Computed properties of YAg5As (P4/mmm)

YAg5As was derived from YPt5As (P4/mmm) by replacing Pt by Ag.

Method
We optimised the atoms and lattice with plane-wave r2SCAN in our DFT code, keeping the symmetry. We then ran the hybrid HSE06 (our DFT code) on the result. For comparison we relaxed it with PBEsol (our DFT code) and the machine-learned potential MACE-MPA-0.

Computing times, on virtual CPUs of a shared AMD EPYC server
Method | k-points | One run
r2SCAN (our DFT code) | 9×9×5 | 49 s on 1 CPU
r2SCAN (VASP) | 9×9×5 | not given
PBEsol (our DFT code) | 9×9×5 | 26 s on 1 CPU
HSE06 (our DFT code) | 7×7×4 | 42 s on 4 CPUs
HISS (our DFT code) | 7×7×4 | 42 s on 4 CPUs
MACE-MPA-0 | n/a | under 1 s on 1 CPU
One run is the wall time to compute the 7-atom cell from scratch, at fixed geometry with those k-points, plus any analysis of its bands, orbitals and charges, which differs between methods.

HSE06 tends to make a metal's bands too wide and its moments too large, so a GGA is often nearer to measurement. The density of states is a broadened average over interpolated bands, and can be 20% or more from the value at the Fermi level itself.

Structure
The crystal is tetragonal (P4/mmm). Its primitive cell in fractional coordinates:
a, b, c = 4.403, 4.403, 7.404 Å; α, β, γ = 90°, 90°, 90°
As 0.5 0.5 0.5
Y 0 0 0
Ag 0.5 0.5 0
Ag 0 0.5 0.2838
Ag 0 0.5 0.7162
Ag 0.5 0 0.2838
Ag 0.5 0 0.7162

Properties
Property | r2SCAN | HSE06 | PBEsol | MACE-MPA-0
Formation energy (eV/atom) | 0.017 | n/a | 0.006 | −0.013
Volume per atom (Å³) | 20.50 | n/a | 19.73 | 20.92
Bulk modulus (GPa) | n/a | n/a | 88 | 63
Density of states at E_F (states/eV per atom) | 0.42 | 0.34 | 0.43 | n/a
Highest phonon at Γ (cm⁻¹) | n/a | n/a | 172 | 135

It has no band gap in r2SCAN. It has none in HSE06 or HISS either.

Stability
At 0 K, PBEsol finds an imaginary vibration in a supercell of 126 atoms, which may only come from too few k-points.